Relaxed structures: Ge7Si2C3

One point defect at a time was put into Ge7Si2C3: C vacancy (site 2 of 3); C vacancy (site 3 of 3); Ge vacancy (site 1 of 7). The perfect cell has 36 atoms. Its lattice was held, and the atoms relaxed.

A neutral C vacancy (site 2 of 3) in Ge7Si2C3 (Cm), 36-atom cell, relaxed in r2SCAN:
35
Lattice="5.9609 -5.3723 -0.0088 5.9609 5.3723 -0.0088 -4.3487 0 9.2642" pbc="T T T"
Ge 3.62 -1.801 0.69
Ge 9.581 0.01 0.681
Ge 3.657 1.791 0.76
C 3.202 -3.582 1.737
C 3.205 -0.033 1.744
C 3.205 3.615 1.744
Ge 7.203 -1.756 1.926
Ge 1.243 -0.035 1.935
Ge 7.195 1.791 1.941
Si 6.433 -3.582 3.098
Si 6.396 0.016 3.196
Si 6.396 3.565 3.196
Ge 4.111 -3.582 3.562
Ge 4.022 -0.092 3.632
Ge 4.022 3.673 3.632
C 3.759 -5.301 4.654
C 3.759 -1.863 4.654
Ge 1.819 1.791 5
Ge 1.776 -1.82 5.136
Ge 7.737 0.03 5.128
C 7.109 -1.784 5.981
C 1.148 -0.007 5.989
C 1.232 -3.582 6.08
Ge 5.176 1.791 6.172
Ge 5.07 -1.799 6.268
Ge -0.891 0.008 6.277
Si 4.398 0.065 7.62
Si 4.398 3.516 7.62
Ge 2.041 0.018 7.732
Si -1.521 1.791 7.726
Ge 2.041 3.564 7.732
Ge 2.096 -3.582 7.825
Ge 1.551 -1.762 9.221
Ge 7.512 -0.029 9.212
Ge 1.563 1.791 9.229

A neutral C vacancy (site 2 of 3) in Ge7Si2C3 (Cm), 36-atom cell, relaxed in PBEsol:
35
Lattice="5.9491 -5.3439 -0.0149 5.9491 5.3439 -0.0149 -4.3496 0 9.276" pbc="T T T"
Ge 3.604 -1.791 0.712
Ge 9.553 0.01 0.697
Ge 3.642 1.781 0.791
C 3.204 -3.563 1.758
C 3.203 -0.031 1.761
C 3.203 3.593 1.761
Ge 7.191 -1.745 1.92
Ge 1.242 -0.037 1.934
Ge 7.186 1.781 1.933
Si 6.405 -3.563 3.103
Si 6.362 0.018 3.196
Si 6.362 3.545 3.196
Ge 4.095 -3.563 3.583
Ge 3.992 -0.059 3.67
Ge 3.992 3.621 3.67
C 3.753 -5.278 4.669
C 3.753 -1.847 4.669
Ge 1.838 1.781 4.988
Ge 1.776 -1.813 5.135
Ge 7.725 0.031 5.12
C 7.087 -1.774 5.959
C 1.137 -0.007 5.973
Ge 5.142 1.781 5.996
C 1.226 -3.563 6.066
Ge 5.062 -1.776 6.265
Ge -0.887 -0.005 6.28
Si 4.395 0.124 7.631
Si 4.395 3.438 7.631
Ge 2.038 0.021 7.706
Ge 2.038 3.542 7.706
Ge 2.077 -3.563 7.806
Si -1.521 1.781 7.76
Ge 1.532 -1.745 9.229
Ge 7.482 -0.036 9.214
Ge 1.542 1.781 9.238

A neutral C vacancy (site 3 of 3) in Ge7Si2C3 (Cm), 36-atom cell, relaxed in r2SCAN:
35
Lattice="5.9609 -5.3723 -0.0088 5.9609 5.3723 -0.0088 -4.3487 0 9.2642" pbc="T T T"
Ge 0.159 0 0.224
Ge 3.569 -2.026 0.596
Ge 3.569 2.026 0.596
Ge 9.621 0 0.772
Ge 2.524 0 1.589
C 9.114 -1.721 1.748
C 9.114 1.721 1.748
Ge 7.141 -1.933 1.984
Ge 7.141 1.933 1.984
Si 0.517 -1.356 3.104
Si 6.338 0 3.114
Si 0.517 1.356 3.104
Ge 4.111 -3.607 3.575
Ge 4.111 3.607 3.575
Ge 3.986 0 3.655
C 3.712 -1.793 4.671
C 9.654 0 4.656
C 3.712 1.793 4.671
Ge 1.712 -1.767 5.128
Ge 7.658 0 5.079
Ge 1.712 1.767 5.128
C 7.041 -1.778 5.978
C 7.041 1.778 5.978
C 1.139 0 6.099
Ge 5.014 -1.775 6.245
Ge 5.014 1.775 6.245
Ge -0.924 0 6.333
Si 4.328 -3.52 7.616
Si 4.328 3.52 7.616
Si 4.407 0 7.699
Ge 1.977 -3.647 7.761
Ge 1.977 3.647 7.761
Ge 2.018 0 7.857
Ge 1.522 -1.848 9.239
Ge 1.522 1.848 9.239

A neutral C vacancy (site 3 of 3) in Ge7Si2C3 (Cm), 36-atom cell, relaxed in PBEsol:
35
Lattice="5.9491 -5.3439 -0.0149 5.9491 5.3439 -0.0149 -4.3496 0 9.276" pbc="T T T"
Ge 0.154 0 0.307
Ge 3.565 -2.017 0.616
Ge 3.565 2.017 0.616
Ge 9.578 0 0.783
Ge 2.527 0 1.625
C 9.094 -1.712 1.759
C 9.094 1.712 1.759
Ge 7.125 -1.936 1.981
Ge 7.125 1.936 1.981
Si 0.508 -1.317 3.076
Si 6.317 0 3.097
Si 0.508 1.317 3.076
Ge 4.104 -3.584 3.584
Ge 4.104 3.584 3.584
Ge 3.982 0 3.668
C 3.699 -1.788 4.673
C 9.638 0 4.655
C 3.699 1.788 4.673
Ge 1.702 -1.758 5.113
Ge 7.644 0 5.058
Ge 1.702 1.758 5.113
C 7.016 -1.77 5.951
C 7.016 1.77 5.951
C 1.129 0 6.078
Ge 4.999 -1.771 6.233
Ge 4.999 1.771 6.233
Ge -0.919 0 6.322
Si 4.308 -3.506 7.637
Si 4.308 3.506 7.637
Ge 1.953 -3.669 7.743
Si 4.398 0 7.716
Ge 1.953 3.669 7.743
Ge 2.009 0 7.831
Ge 1.518 -1.854 9.233
Ge 1.518 1.854 9.233

A neutral Ge vacancy (site 1 of 7) in Ge7Si2C3 (Cm), 36-atom cell, relaxed in r2SCAN:
35
Lattice="5.9609 -5.3723 -0.0088 5.9609 5.3723 -0.0088 -4.3487 0 9.2642" pbc="T T T"
Ge 3.636 -1.792 0.691
Ge 3.636 1.792 0.691
Ge 9.932 0 0.806
C 3.072 0 1.661
C 3.272 -3.568 1.753
C 3.272 3.568 1.753
Ge 7.255 -1.803 1.877
Ge 0.991 0 1.864
Ge 7.255 1.803 1.877
Si 6.403 0 3.034
Si 0.516 -1.813 3.191
Si 0.516 1.813 3.191
Ge 4.027 0 3.526
Ge 4.129 -3.547 3.587
Ge 4.129 3.547 3.587
C 9.719 0 4.633
C 3.735 -1.77 4.654
C 3.735 1.77 4.654
Ge 7.691 0 5.016
Ge 1.778 -1.787 5.177
Ge 1.778 1.787 5.177
C 7.091 -1.759 5.989
C 7.091 1.759 5.989
C 1.199 0 6.075
Ge 5.041 -1.772 6.28
Ge -0.861 0 6.321
Ge 5.041 1.772 6.28
Si -1.621 -1.782 7.67
Si -1.621 1.782 7.67
Ge 1.973 -3.993 7.77
Si 4.525 0 7.752
Ge 1.973 3.993 7.77
Ge 2.096 0 7.851
Ge 1.569 -1.988 9.181
Ge 1.569 1.988 9.181

A neutral Ge vacancy (site 1 of 7) in Ge7Si2C3 (Cm), 36-atom cell, relaxed in PBEsol:
35
Lattice="5.9491 -5.3439 -0.0149 5.9491 5.3439 -0.0149 -4.3496 0 9.276" pbc="T T T"
Ge 3.633 -1.778 0.712
Ge 3.633 1.778 0.712
Ge 9.928 0 0.796
C 3.073 0 1.672
C 3.277 -3.552 1.757
Ge 0.97 0 1.76
C 3.277 3.552 1.757
Ge 7.251 -1.795 1.871
Ge 7.251 1.795 1.871
Si 6.376 0 3.035
Si 0.519 -1.772 3.183
Si 0.519 1.772 3.183
Ge 4.003 0 3.529
Ge 4.122 -3.532 3.593
Ge 4.122 3.532 3.593
C 9.697 0 4.634
C 3.724 -1.762 4.656
C 3.724 1.762 4.656
Ge 7.675 0 5.015
Ge 1.769 -1.779 5.18
Ge 1.769 1.779 5.18
C 7.07 -1.754 5.98
C 7.07 1.754 5.98
C 1.183 0 6.074
Ge 5.032 -1.765 6.262
Ge -0.869 0 6.318
Ge 5.032 1.765 6.262
Si 4.308 -3.567 7.688
Si 4.308 3.567 7.688
Ge 1.93 -3.993 7.787
Ge 2.081 0 7.845
Si 4.515 0 7.768
Ge 1.93 3.993 7.787
Ge 1.56 -1.98 9.185
Ge 1.56 1.98 9.185
